Relaxed structures from a DFT study of interstitial Ta in Al2O3 (R-3c)

They can include metastable forms and reference structures, such as a clean host or a free molecule. Learned potentials proposed many of the starting structures, and made any amorphous part.

A periodic cell (Al32O48Ta, charge +4, atomic moments summing to 0.8 μB), relaxed in r2SCAN:
81
Lattice="-4.7595 -8.2436 0 -9.5189 0 0 -4.7595 -2.7479 -8.6638" pbc="T T T"
Al -14.227 -8.254 -8.443
Al -11.884 -4.191 -8.424
Al -7.095 -4.162 -8.441
O -13.309 -9.64 -7.572
O -15.936 -8.327 -7.637
O -11.028 -8.324 -7.567
O -8.791 -6.947 -7.557
O -13.555 -6.787 -7.578
O -10.93 -5.553 -7.559
O -6.171 -5.49 -7.591
O -13.514 -4.282 -7.577
O -8.744 -4.34 -7.588
O -11.11 -2.689 -7.62
O -6.399 -2.639 -7.571
O -8.704 -9.569 -7.533
Al -11.956 -6.855 -6.756
Al -7.067 -6.798 -6.785
Al -9.393 -2.854 -6.784
Al -4.793 -2.887 -6.76
Al -9.556 -8.256 -6.48
Al -14.259 -5.533 -6.254
Al -11.952 -9.68 -6.222
Al -9.518 -5.457 -6.226
Ta -16.486 -9.656 -6.143
O -14.783 -9.73 -5.387
O -10.238 -9.617 -5.419
O -12.574 -8.145 -5.422
O -8.098 -8.145 -5.353
O -10.342 -6.963 -5.414
O -15.232 -6.944 -5.434
O -12.592 -5.661 -5.415
O -7.864 -5.662 -5.436
O -10.239 -3.995 -5.43
O -5.491 -4.036 -5.421
O -12.907 -2.846 -5.401
O -8.031 -2.823 -5.421
Al -11.869 -4.186 -4.557
Al -7.121 -4.17 -4.577
Al -14.198 -8.217 -4.521
Al -9.536 -8.278 -4.161
Al -11.885 -6.897 -4.07
Al -7.135 -6.872 -4.056
Al -9.449 -2.8 -4.03
Al -4.75 -2.82 -4.04
O -6.227 -8.298 -3.305
O -13.53 -7.019 -3.273
O -11.116 -5.426 -3.278
O -6.393 -5.401 -3.29
O -3.787 -4.168 -3.276
O -11.148 -2.877 -3.289
O -6.398 -2.87 -3.267
O -8.559 -4.175 -3.247
O -8.757 -1.283 -3.229
O -4.034 -1.341 -3.165
O -10.995 -8.236 -3.142
O -8.74 -7.013 -3.141
Al -4.741 -5.526 -2.575
Al -9.489 -5.513 -2.386
Al -7.128 -1.419 -2.376
Al -2.346 -1.422 -2.395
Al -14.255 -8.303 -1.919
Al -11.857 -4.148 -1.941
Al -7.126 -4.148 -1.936
Al -9.487 -8.282 -1.73
O -5.502 -6.803 -1.16
O -12.774 -5.567 -1.164
O -5.443 -4.241 -1.165
O -10.215 -4.264 -1.102
O -7.838 -2.674 -1.077
O -3.08 -2.709 -1.061
O -10.423 -1.408 -1.09
O -12.63 -8.377 -1.036
O -7.833 -8.419 -1.04
O -10.192 -6.769 -1.043
O -8.002 -5.516 -1.046
O -5.678 -1.412 -1.041
Al -11.836 -6.9 -0.325
Al -7.12 -6.927 -0.26
Al -9.494 -2.78 -0.267
Al -4.747 -2.776 -0.269
Al -4.733 -5.535 -0.133

A periodic cell (Al32O48Ta, charge +5), relaxed in HSE06:
81
Lattice="-4.7595 -8.2436 0 -9.5189 0 0 -4.7595 -2.7479 -8.6638" pbc="T T T"
Al -9.518 -8.166 -8.418
Ta -14.262 -8.048 -8.367
Al -11.954 -4.111 -8.393
Al -7.098 -4.104 -8.394
O -13.494 -9.687 -7.583
O -8.572 -9.566 -7.588
O -15.975 -8.301 -7.584
O -11.222 -8.314 -7.602
O -8.794 -6.654 -7.583
O -13.459 -6.6 -7.554
O -6.176 -5.461 -7.602
O -10.945 -5.412 -7.591
O -13.575 -4.152 -7.584
O -8.811 -4.03 -7.58
O -11.05 -2.631 -7.599
O -6.451 -2.564 -7.6
Al -11.819 -6.789 -6.69
Al -7.175 -6.738 -6.697
Al -4.771 -2.678 -6.747
Al -9.545 -2.71 -6.337
Al -16.711 -9.552 -6.194
Al -11.858 -9.564 -6.206
Al -14.278 -5.374 -6.179
Al -9.532 -5.432 -6.237
O -10.221 -9.674 -5.462
O -12.663 -8.082 -5.472
O -7.858 -8.029 -5.461
O -15.064 -9.653 -5.352
O -15.196 -6.799 -5.444
O -10.449 -6.801 -5.442
O -12.615 -5.545 -5.408
O -7.872 -5.496 -5.441
O -5.505 -3.914 -5.415
O -12.811 -2.709 -5.439
O -10.236 -3.99 -5.31
O -8.054 -2.64 -5.33
Al -9.511 -8.178 -4.757
Al -14.287 -8.158 -4.56
Al -11.921 -4.064 -4.555
Al -7.127 -4.044 -4.559
Al -11.928 -6.797 -4.091
Al -7.114 -6.788 -4.101
Al -4.761 -2.693 -4.103
Al -9.528 -2.668 -3.902
O -11.003 -8.205 -3.332
O -13.555 -6.918 -3.257
O -8.808 -6.888 -3.343
O -6.421 -5.305 -3.255
O -3.991 -1.192 -3.342
O -6.248 -8.156 -3.23
O -11.181 -5.343 -3.211
O -3.842 -4.052 -3.25
O -8.572 -4.035 -3.203
O -11.183 -2.814 -3.201
O -6.391 -2.766 -3.219
O -8.818 -1.172 -3.214
Al -9.504 -5.418 -2.566
Al -4.766 -5.429 -2.438
Al -7.171 -1.297 -2.44
Al -2.381 -1.321 -2.441
Al -9.523 -8.189 -2.315
Al -14.282 -8.156 -1.956
Al -11.957 -4.044 -1.945
Al -7.106 -4.034 -1.948
O -12.621 -8.334 -1.081
O -8.023 -8.222 -1.062
O -10.264 -6.841 -1.053
O -5.437 -6.689 -1.094
O -8.063 -5.485 -1.103
O -12.82 -5.407 -1.072
O -10.236 -4.15 -1.1
O -5.501 -4.196 -1.082
O -7.856 -2.564 -1.068
O -3.116 -2.538 -1.061
O -10.502 -1.245 -1.09
O -5.573 -1.24 -1.075
Al -12.041 -6.828 -0.295
Al -7.003 -6.825 -0.285
Al -4.761 -2.775 -0.269
Al -9.526 -2.517 -0.28
Al -9.543 -8.239 -0.004

A periodic cell (Al32O48Ta, charge +4, net moment 1 μB), relaxed in HSE06:
81
Lattice="-4.7595 -8.2436 0 -9.5189 0 0 -4.7595 -2.7479 -8.6638" pbc="T T T"
Al -14.294 -8.219 -8.433
Al -11.901 -4.072 -8.437
Al -7.179 -4.071 -8.416
Al -9.536 -8.196 -8.226
O -13.533 -6.713 -7.663
O -6.26 -5.485 -7.657
O -13.589 -4.157 -7.663
O -13.371 -9.572 -7.575
O -11.023 -5.435 -7.557
O -8.81 -4.201 -7.588
O -11.18 -2.59 -7.599
O -8.578 -9.562 -7.541
O -15.917 -8.293 -7.544
O -11.199 -8.333 -7.538
O -8.827 -6.695 -7.536
O -6.429 -2.626 -7.535
Al -11.916 -6.845 -6.768
Al -7.179 -6.824 -6.757
Al -9.534 -2.709 -6.765
Al -4.753 -2.678 -6.829
Al -14.299 -5.453 -6.631
Al -16.641 -9.567 -6.276
Al -11.951 -9.571 -6.257
Al -9.531 -5.437 -6.274
O -10.262 -9.656 -5.455
O -12.801 -2.768 -5.471
O -15.034 -9.719 -5.412
O -12.653 -8.063 -5.393
O -7.865 -8.079 -5.405
O -15.103 -6.762 -5.4
O -10.511 -6.778 -5.421
O -7.865 -5.597 -5.403
O -12.793 -5.514 -5.39
O -5.499 -4.126 -5.365
O -10.221 -3.973 -5.424
O -8.086 -2.694 -5.411
Al -14.293 -8.3 -4.591
Al -9.548 -8.083 -4.617
Al -11.801 -4.095 -4.619
Al -7.276 -4.082 -4.592
Al -4.79 -5.523 -4.314
Al -11.865 -6.887 -4.06
Al -7.218 -6.885 -4.056
Al -9.541 -2.712 -4.088
Ta -4.708 -2.584 -3.987
O -10.958 -8.242 -3.264
O -6.201 -8.191 -3.256
O -8.839 -6.919 -3.255
O -11.215 -5.352 -3.27
O -6.307 -5.432 -3.254
O -8.618 -4.11 -3.255
O -11.247 -2.85 -3.269
O -13.581 -6.846 -3.249
O -3.966 -4.311 -3.189
O -6.534 -2.882 -3.231
O -8.819 -1.203 -3.249
O -3.929 -1.079 -3.22
Al -9.551 -5.456 -2.412
Al -7.18 -1.315 -2.39
Al -2.318 -1.32 -2.357
Al -4.798 -5.491 -1.994
Al -14.297 -8.218 -1.904
Al -9.531 -8.158 -1.863
Al -11.898 -4.116 -1.891
Al -7.197 -4.075 -1.873
O -12.639 -8.289 -1.111
O -7.87 -8.318 -1.063
O -10.275 -6.698 -1.081
O -8.066 -5.479 -1.102
O -10.254 -4.21 -1.125
O -7.884 -2.57 -1.109
O -3.161 -2.619 -1.139
O -10.466 -1.339 -1.109
O -5.689 -1.345 -1.12
O -5.49 -6.778 -0.976
O -12.825 -5.435 -0.976
O -5.558 -4.199 -0.996
Al -9.537 -2.718 -0.412
Al -11.898 -6.835 -0.222
Al -7.172 -6.838 -0.212
Al -4.784 -2.695 -0.229

A periodic cell (Al32O48Ta, charge +3), relaxed in HSE06:
81
Lattice="-4.7595 -8.2436 0 -9.5189 0 0 -4.7595 -2.7479 -8.6638" pbc="T T T"
Al -14.21 -8.201 -8.489
Al -9.601 -8.221 -8.489
Al -11.889 -4.223 -8.49
Al -7.14 -4.132 -8.329
O -13.402 -9.626 -7.592
O -8.948 -9.638 -7.572
O -11.22 -8.366 -7.623
O -15.762 -8.052 -7.57
O -8.771 -6.808 -7.591
O -13.527 -6.723 -7.623
O -10.952 -5.551 -7.624
O -6.173 -5.441 -7.569
O -8.757 -4.314 -7.569
O -13.525 -4.207 -7.591
O -10.988 -2.951 -7.57
O -6.488 -2.64 -7.569
Ta -16.657 -9.627 -7.031
Al -11.9 -6.881 -6.796
Al -7.126 -6.733 -6.734
Al -9.402 -2.843 -6.734
Al -4.892 -2.819 -6.734
Al -11.907 -9.601 -6.28
Al -14.251 -5.514 -6.278
Al -9.541 -5.527 -6.279
O -10.279 -9.763 -5.375
O -15.031 -9.708 -5.43
O -7.885 -8.182 -5.423
O -12.615 -8.13 -5.448
O -10.462 -6.877 -5.447
O -15.204 -6.843 -5.373
O -12.622 -5.638 -5.446
O -7.878 -5.618 -5.425
O -10.214 -4.039 -5.373
O -5.485 -4.029 -5.425
O -12.782 -2.755 -5.423
O -8.058 -2.751 -5.425
Al -14.215 -8.209 -4.625
Al -9.591 -8.222 -4.626
Al -11.891 -4.212 -4.624
Al -7.14 -4.133 -4.585
Al -16.657 -9.628 -4.511
Al -11.899 -6.881 -4.146
Al -7.152 -6.811 -4.101
Al -9.454 -2.784 -4.1
Al -4.813 -2.804 -4.1
O -6.329 -8.354 -3.341
O -10.957 -8.253 -3.271
O -13.557 -7.01 -3.27
O -8.788 -7.013 -3.295
O -11.183 -5.379 -3.269
O -6.42 -5.378 -3.271
O -8.579 -4.133 -3.27
O -3.822 -4.121 -3.294
O -6.42 -2.886 -3.271
O -11.201 -2.721 -3.341
O -8.81 -1.266 -3.295
O -3.888 -1.319 -3.339
Al -9.496 -5.493 -2.466
Al -4.786 -5.496 -2.465
Al -7.138 -1.413 -2.466
Al -2.38 -1.387 -2.134
Al -14.281 -8.276 -1.96
Al -9.5 -8.248 -1.96
Al -11.917 -4.124 -1.958
Al -7.14 -4.134 -1.934
O -12.63 -8.437 -1.185
O -5.532 -6.793 -1.17
O -10.189 -6.739 -1.186
O -12.88 -5.474 -1.185
O -10.246 -4.2 -1.17
O -5.644 -1.412 -1.171
O -7.899 -8.378 -1.059
O -8.06 -5.505 -1.115
O -5.491 -4.245 -1.116
O -7.869 -2.653 -1.117
O -3.086 -2.672 -1.06
O -10.434 -1.355 -1.06
Al -11.899 -6.884 -0.82
Al -7.154 -6.878 -0.258
Al -4.756 -2.772 -0.258
Al -9.511 -2.749 -0.259

A periodic cell (Al32O48Ta, charge +2, net moment 1 μB), relaxed in HSE06:
81
Lattice="-4.7595 -8.2436 0 -9.5189 0 0 -4.7595 -2.7479 -8.6638" pbc="T T T"
Al -9.521 -8.262 -8.434
Al -11.917 -4.109 -8.435
Al -7.118 -4.117 -8.435
Al -14.278 -8.242 -8.228
O -13.34 -9.618 -7.558
O -8.6 -9.615 -7.584
O -15.94 -8.366 -7.56
O -11.162 -8.357 -7.572
O -8.757 -6.754 -7.642
O -13.552 -6.744 -7.558
O -11.001 -5.525 -7.645
O -6.217 -5.493 -7.573
O -13.546 -4.235 -7.581
O -8.804 -4.19 -7.644
O -11.178 -2.637 -7.574
O -6.412 -2.639 -7.582
Al -4.759 -2.75 -6.754
Al -11.915 -6.889 -6.742
Al -7.115 -6.883 -6.74
Al -9.525 -5.476 -6.652
Al -9.527 -2.714 -6.742
Al -16.671 -9.619 -6.257
Al -11.893 -9.628 -6.257
Al -14.271 -5.492 -6.257
O -10.264 -9.771 -5.413
O -15.007 -9.693 -5.424
O -12.641 -8.148 -5.417
O -7.863 -8.129 -5.428
O -10.46 -7.002 -5.4
O -15.17 -6.885 -5.418
O -12.614 -5.626 -5.429
O -7.734 -5.604 -5.399
O -5.456 -4.012 -5.418
O -10.355 -3.898 -5.411
O -8.078 -2.752 -5.431
O -12.851 -2.719 -5.418
Al -9.49 -8.376 -4.566
Al -14.273 -8.239 -4.574
Al -12.015 -4.086 -4.582
Al -7.054 -4.043 -4.582
Ta -9.518 -5.496 -4.335
Al -11.983 -6.951 -4.081
Al -7.022 -6.909 -4.082
Al -4.765 -2.755 -4.089
Al -9.547 -2.619 -4.098
O -8.682 -7.099 -3.256
O -11.303 -5.39 -3.265
O -8.576 -3.991 -3.264
O -8.772 -1.223 -3.251
O -6.187 -8.276 -3.246
O -10.959 -8.242 -3.233
O -13.582 -6.983 -3.245
O -6.424 -5.368 -3.235
O -3.867 -4.11 -3.245
O -11.174 -2.867 -3.236
O -6.396 -2.846 -3.246
O -4.03 -1.303 -3.24
Al -4.767 -5.503 -2.406
Al -7.144 -1.367 -2.406
Al -2.366 -1.377 -2.406
Al -9.515 -5.52 -2.003
Al -9.51 -8.281 -1.921
Al -14.278 -8.245 -1.91
Al -11.923 -4.112 -1.923
Al -7.123 -4.106 -1.921
O -12.626 -8.356 -1.081
O -7.86 -8.358 -1.088
O -5.491 -6.76 -1.082
O -12.821 -5.501 -1.09
O -5.486 -4.251 -1.105
O -7.876 -2.637 -1.091
O -3.097 -2.629 -1.103
O -10.437 -1.379 -1.08
O -5.697 -1.377 -1.105
O -10.234 -6.808 -1.017
O -8.035 -5.469 -1.016
O -10.283 -4.239 -1.019
Al -4.759 -2.753 -0.434
Al -11.92 -6.878 -0.228
Al -7.12 -6.887 -0.228
Al -9.516 -2.732 -0.229

A periodic cell (Al32O48Ta, charge +1, net moment 2 μB), relaxed in HSE06:
81
Lattice="-4.7595 -8.2436 0 -9.5189 0 0 -4.7595 -2.7479 -8.6638" pbc="T T T"
Al -9.525 -8.263 -8.434
Al -11.912 -4.108 -8.435
Al -7.121 -4.12 -8.433
Al -14.279 -8.246 -8.244
O -13.346 -9.626 -7.563
O -8.602 -9.617 -7.583
O -15.94 -8.361 -7.563
O -11.171 -8.365 -7.583
O -8.756 -6.761 -7.641
O -13.55 -6.747 -7.564
O -10.999 -5.525 -7.643
O -6.208 -5.493 -7.582
O -13.545 -4.231 -7.582
O -8.805 -4.204 -7.64
O -11.177 -2.63 -7.583
O -6.41 -2.642 -7.582
Al -11.917 -6.894 -6.731
Al -7.113 -6.875 -6.729
Al -9.529 -2.725 -6.73
Al -4.759 -2.749 -6.745
Al -9.525 -5.498 -6.625
Al -16.665 -9.619 -6.253
Al -11.895 -9.627 -6.253
Al -14.275 -5.491 -6.253
O -10.258 -9.764 -5.417
O -15.01 -9.688 -5.42
O -12.664 -8.161 -5.42
O -7.862 -8.129 -5.437
O -10.518 -7.043 -5.426
O -15.158 -6.892 -5.419
O -12.626 -5.621 -5.435
O -7.675 -5.594 -5.419
O -5.455 -4.006 -5.417
O -10.361 -3.861 -5.426
O -12.843 -2.724 -5.417
O -8.071 -2.748 -5.434
Al -9.493 -8.339 -4.575
Al -14.277 -8.247 -4.568
Al -11.993 -4.099 -4.575
Al -7.069 -4.055 -4.574
Ta -9.521 -5.499 -4.328
Al -11.968 -6.938 -4.089
Al -7.043 -6.897 -4.088
Al -9.543 -2.656 -4.088
Al -4.759 -2.749 -4.095
O -6.193 -8.271 -3.246
O -10.966 -8.246 -3.23
O -8.675 -7.141 -3.242
O -13.582 -6.989 -3.246
O -11.363 -5.401 -3.244
O -6.412 -5.374 -3.227
O -3.879 -4.103 -3.244
O -8.515 -3.947 -3.24
O -11.175 -2.866 -3.229
O -6.372 -2.833 -3.243
O -4.027 -1.309 -3.243
O -8.779 -1.23 -3.247
Al -4.763 -5.503 -2.41
Al -7.141 -1.368 -2.411
Al -2.372 -1.376 -2.41
Al -9.518 -5.495 -2.033
Al -9.507 -8.27 -1.934
Al -14.278 -8.245 -1.918
Al -11.926 -4.119 -1.934
Al -7.121 -4.1 -1.932
O -12.627 -8.352 -1.082
O -7.86 -8.364 -1.08
O -5.493 -6.764 -1.081
O -12.83 -5.501 -1.081
O -5.488 -4.248 -1.099
O -7.867 -2.629 -1.08
O -3.098 -2.633 -1.1
O -10.436 -1.378 -1.081
O -5.692 -1.369 -1.1
O -10.233 -6.792 -1.022
O -8.04 -5.469 -1.02
O -10.283 -4.232 -1.02
Al -4.758 -2.749 -0.415
Al -11.917 -6.875 -0.23
Al -7.126 -6.886 -0.229
Al -9.513 -2.731 -0.229

A periodic cell (Al32O48Ta, net moment 1 μB), relaxed in HSE06:
81
Lattice="-4.7595 -8.2436 0 -9.5189 0 0 -4.7595 -2.7479 -8.6638" pbc="T T T"
Al -7.1 -4.108 -8.461
Al -9.53 -8.244 -8.424
Al -11.902 -4.114 -8.424
Al -14.294 -8.209 -8.25
O -8.807 -4.124 -7.758
O -13.321 -9.569 -7.581
O -8.608 -9.597 -7.558
O -11.161 -8.335 -7.566
O -8.779 -6.717 -7.649
O -10.981 -5.499 -7.606
O -6.184 -5.488 -7.626
O -13.536 -4.228 -7.586
O -11.196 -2.612 -7.571
O -6.393 -2.628 -7.601
O -15.957 -8.324 -7.532
O -13.53 -6.735 -7.548
Al -9.499 -2.645 -6.792
Al -11.878 -6.855 -6.674
Al -7.142 -6.811 -6.717
Al -4.753 -2.747 -6.743
Al -9.443 -5.334 -6.624
Al -11.867 -9.564 -6.252
Al -14.272 -5.488 -6.255
Al -16.677 -9.579 -6.233
O -7.767 -5.349 -5.679
O -10.197 -3.794 -5.549
O -8.03 -2.651 -5.471
O -10.229 -9.779 -5.422
O -15.025 -9.637 -5.424
O -12.713 -8.14 -5.412
O -7.902 -8.078 -5.392
O -15.245 -6.82 -5.404
O -12.631 -5.617 -5.411
O -5.43 -4 -5.424
O -12.793 -2.745 -5.418
O -10.574 -7.106 -5.312
Al -11.837 -4.131 -4.656
Al -14.338 -8.186 -4.569
Al -7.079 -4.007 -4.631
Al -9.535 -8.364 -4.52
Ta -9.52 -5.494 -4.338
Al -4.699 -2.809 -4.094
Al -9.502 -2.631 -4.144
Al -11.958 -6.987 -4.032
Al -7.199 -6.864 -4.009
O -8.463 -3.89 -3.353
O -6.408 -5.379 -3.252
O -3.792 -4.175 -3.259
O -11.136 -2.916 -3.272
O -6.324 -2.856 -3.251
O -11.006 -8.344 -3.192
O -6.244 -8.25 -3.245
O -13.608 -6.995 -3.239
O -4.012 -1.358 -3.239
O -8.808 -1.215 -3.241
O -8.84 -7.199 -3.117
O -11.27 -5.65 -2.979
Al -4.766 -5.507 -2.409
Al -7.169 -1.43 -2.411
Al -2.361 -1.416 -2.43
Al -9.595 -5.66 -2.034
Al -7.16 -4.14 -1.989
Al -9.537 -8.349 -1.872
Al -14.285 -8.247 -1.92
Al -11.896 -4.184 -1.947
O -12.644 -8.367 -1.062
O -7.841 -8.383 -1.092
O -5.501 -6.767 -1.077
O -8.056 -5.495 -1.056
O -5.508 -4.26 -1.116
O -7.876 -2.659 -1.097
O -3.08 -2.671 -1.131
O -10.429 -1.397 -1.105
O -5.716 -1.426 -1.082
O -12.855 -5.507 -1.036
O -10.259 -4.277 -1.012
O -10.229 -6.872 -0.902
Al -4.744 -2.786 -0.413
Al -11.937 -6.886 -0.203
Al -7.135 -6.881 -0.239
Al -9.507 -2.751 -0.239

A periodic cell (Al32O48Ta, charge -1, net moment 2 μB), relaxed in HSE06:
81
Lattice="-4.7595 -8.2436 0 -9.5189 0 0 -4.7595 -2.7479 -8.6638" pbc="T T T"
Al -11.901 -4.101 -8.411
Al -7.142 -4.144 -8.419
Al -14.253 -8.276 -8.244
Al -9.62 -8.197 -8.233
O -8.471 -6.653 -7.874
O -11.448 -8.522 -7.754
O -11.009 -5.526 -7.7
O -8.617 -9.606 -7.556
O -6.164 -5.469 -7.55
O -13.529 -4.226 -7.556
O -8.819 -4.247 -7.604
O -6.426 -2.7 -7.575
O -13.454 -9.724 -7.541
O -15.916 -8.372 -7.541
O -13.543 -6.754 -7.534
O -11.204 -2.642 -7.533
Al -11.859 -6.937 -6.742
Al -7.042 -6.863 -6.721
Al -9.505 -5.758 -6.699
Al -9.565 -2.823 -6.686
Al -4.776 -2.754 -6.727
O -10.061 -7.497 -6.546
Al -11.963 -9.676 -6.325
Al -16.642 -9.609 -6.219
Al -14.238 -5.48 -6.226
O -10.319 -9.776 -5.426
O -14.993 -9.661 -5.379
O -12.579 -8.152 -5.423
O -7.8 -8.111 -5.406
O -15.126 -6.874 -5.398
O -12.627 -5.587 -5.407
O -7.673 -5.607 -5.358
O -5.454 -3.997 -5.394
O -8.08 -2.776 -5.396
O -12.858 -2.694 -5.39
O -10.376 -3.818 -5.305
Al -9.639 -8.141 -4.932
Al -14.22 -8.214 -4.551
Al -12.019 -4.079 -4.53
Al -7.064 -4.07 -4.543
Ta -9.602 -5.578 -4.381
Al -9.568 -2.651 -4.058
Al -4.774 -2.657 -4.073
Al -11.846 -6.92 -4.012
Al -7.061 -6.885 -4.047
O -4.036 -1.208 -3.264
O -6.178 -8.243 -3.224
O -13.538 -6.978 -3.237
O -6.383 -5.355 -3.195
O -3.899 -4.055 -3.213
O -8.575 -4.021 -3.198
O -11.189 -2.808 -3.193
O -6.399 -2.842 -3.215
O -8.786 -1.237 -3.221
O -11.063 -8.287 -3.1
O -11.328 -5.296 -3.143
O -8.59 -6.915 -3.014
Al -7.17 -1.392 -2.355
Al -2.399 -1.331 -2.417
Al -4.737 -5.503 -2.342
Al -9.532 -5.484 -2.051
Al -9.546 -8.24 -2.018
Al -14.278 -8.24 -1.898
Al -11.93 -4.081 -1.882
Al -7.127 -4.121 -1.899
O -7.893 -8.384 -1.078
O -5.501 -6.777 -1.092
O -12.827 -5.508 -1.096
O -7.885 -2.635 -1.073
O -3.099 -2.566 -1.147
O -10.432 -1.369 -1.056
O -5.691 -1.358 -1.083
O -12.659 -8.36 -1.017
O -10.269 -6.773 -1.016
O -8.091 -5.442 -1.001
O -10.288 -4.207 -0.993
O -5.497 -4.245 -1.046
Al -4.734 -2.715 -0.424
Al -7.165 -6.932 -0.322
Al -11.946 -6.85 -0.212
Al -9.513 -2.727 -0.196

A periodic cell (Al32O48Ta, charge -2, net moment 1 μB), relaxed in HSE06:
81
Lattice="-4.7595 -8.2436 0 -9.5189 0 0 -4.7595 -2.7479 -8.6638" pbc="T T T"
Al -11.901 -4.102 -8.411
Al -7.146 -4.146 -8.413
Al -9.625 -8.219 -8.288
Al -14.231 -8.273 -8.233
O -8.442 -6.64 -7.877
O -11.486 -8.546 -7.754
O -11.004 -5.516 -7.701
O -8.609 -9.616 -7.572
O -15.901 -8.376 -7.558
O -8.816 -4.257 -7.591
O -13.535 -4.217 -7.563
O -6.424 -2.709 -7.57
O -13.47 -9.745 -7.538
O -13.54 -6.743 -7.524
O -6.16 -5.467 -7.549
O -11.198 -2.65 -7.533
O -10.054 -7.529 -6.657
Al -11.839 -6.903 -6.68
Al -7.037 -6.873 -6.721
Al -9.504 -5.8 -6.669
Al -9.559 -2.845 -6.675
Al -4.775 -2.746 -6.725
Al -11.963 -9.671 -6.329
Al -16.619 -9.635 -6.236
Al -14.269 -5.469 -6.227
O -10.301 -9.751 -5.436
O -14.985 -9.678 -5.377
O -12.601 -8.164 -5.423
O -7.744 -8.147 -5.446
O -15.128 -6.879 -5.4
O -12.706 -5.551 -5.4
O -7.653 -5.603 -5.357
O -5.468 -3.975 -5.396
O -8.074 -2.778 -5.39
O -12.851 -2.697 -5.391
O -10.369 -3.833 -5.304
Al -9.578 -8.069 -5.055
Al -14.23 -8.22 -4.551
Al -12.018 -4.102 -4.531
Al -7.07 -4.076 -4.536
Ta -9.616 -5.64 -4.366
Al -9.568 -2.679 -4.054
Al -4.774 -2.628 -4.077
Al -11.832 -6.918 -4.025
Al -7.098 -6.889 -4.05
O -6.186 -8.244 -3.226
O -13.547 -6.985 -3.237
O -6.377 -5.35 -3.195
O -8.564 -4.038 -3.194
O -3.914 -4.036 -3.208
O -11.188 -2.81 -3.19
O -6.401 -2.83 -3.215
O -8.796 -1.248 -3.216
O -4.023 -1.21 -3.242
O -11.1 -8.263 -3.055
O -11.374 -5.297 -3.133
O -8.537 -6.879 -2.912
Al -4.735 -5.497 -2.368
Al -7.174 -1.386 -2.35
Al -2.4 -1.335 -2.409
Al -9.55 -8.225 -2.051
Al -9.518 -5.472 -2.047
Al -14.28 -8.239 -1.903
Al -11.934 -4.08 -1.884
Al -7.123 -4.116 -1.897
O -7.893 -8.399 -1.059
O -5.51 -6.774 -1.094
O -12.844 -5.51 -1.092
O -7.885 -2.63 -1.073
O -3.096 -2.568 -1.142
O -10.43 -1.367 -1.055
O -5.688 -1.355 -1.078
O -12.671 -8.359 -1.005
O -10.266 -6.763 -1.01
O -8.093 -5.408 -0.972
O -10.291 -4.193 -0.999
O -5.495 -4.24 -1.043
Al -4.732 -2.707 -0.398
Al -7.183 -6.935 -0.328
Al -11.936 -6.847 -0.22
Al -9.51 -2.727 -0.19

A periodic cell (Al32O48Ta, charge -3), relaxed in HSE06:
81
Lattice="-4.7595 -8.2436 0 -9.5189 0 0 -4.7595 -2.7479 -8.6638" pbc="T T T"
Al -9.576 -8.255 -8.585
O -9.819 -10.148 -8.47
Al -11.597 -9.757 -8.511
Al -14.16 -8.248 -8.471
Al -7.162 -4.185 -8.423
Al -11.877 -4.084 -8.413
O -13.295 -9.593 -7.565
O -15.738 -8.295 -7.598
O -13.5 -6.72 -7.621
O -8.796 -6.736 -7.616
O -10.977 -5.465 -7.557
O -6.196 -5.513 -7.578
O -13.525 -4.2 -7.56
O -8.811 -4.247 -7.579
O -11.071 -2.65 -7.569
O -8.231 -9.435 -7.359
O -11.123 -8.32 -7.445
O -6.656 -2.847 -7.278
Al -7.134 -6.913 -6.918
Al -4.681 -2.599 -6.85
Al -11.894 -6.842 -6.739
Al -9.469 -2.731 -6.731
Al -9.503 -5.479 -6.278
Al -14.253 -5.423 -6.266
Al -16.551 -9.591 -6.122
Al -11.916 -9.604 -6.101
O -7.886 -8.023 -5.499
O -15.121 -6.849 -5.486
O -12.573 -5.554 -5.485
O -7.836 -5.542 -5.461
O -14.919 -9.725 -5.433
O -10.205 -9.703 -5.44
O -12.604 -8.107 -5.413
O -10.395 -6.839 -5.405
O -10.236 -4.005 -5.42
O -5.45 -3.981 -5.379
O -12.773 -2.724 -5.37
O -8.103 -2.705 -5.348
Al -9.48 -8.239 -4.567
Al -11.883 -4.109 -4.568
Al -7.154 -4.037 -4.576
Al -14.248 -8.189 -4.39
Al -7.037 -6.856 -4.422
Al -11.798 -6.839 -4.149
Al -4.764 -2.759 -4.097
Al -9.537 -2.69 -4.072
O -6.427 -8.5 -3.607
O -13.364 -6.889 -3.446
O -10.973 -8.22 -3.261
O -8.876 -6.957 -3.251
O -11.155 -5.359 -3.268
O -6.403 -5.029 -3.292
O -8.639 -4.048 -3.288
O -6.435 -2.682 -3.273
O -4.064 -1.268 -3.276
O -3.834 -4.137 -3.246
O -11.179 -2.89 -3.246
O -8.815 -1.238 -3.24
Al -4.786 -5.667 -2.562
Al -9.54 -5.392 -2.42
Al -2.369 -1.404 -2.422
Al -7.22 -1.268 -2.397
Ta -6.971 -6.841 -2.144
Al -9.577 -8.248 -1.929
Al -11.956 -4.153 -1.926
Al -7.071 -3.987 -1.922
Al -14.417 -8.082 -1.412
O -8.159 -5.277 -1.175
O -7.982 -8.543 -1.11
O -10.217 -6.743 -1.074
O -10.305 -4.207 -1.1
O -3.124 -2.695 -1.072
O -7.885 -2.56 -1.08
O -5.71 -1.34 -1.068
O -12.573 -8.304 -1.039
O -12.792 -5.523 -1.046
O -5.502 -4.054 -1.035
O -10.473 -1.485 -1.024
Al -9.509 -2.784 -0.245
Al -4.764 -2.695 -0.232
Al -11.824 -6.819 -0.131
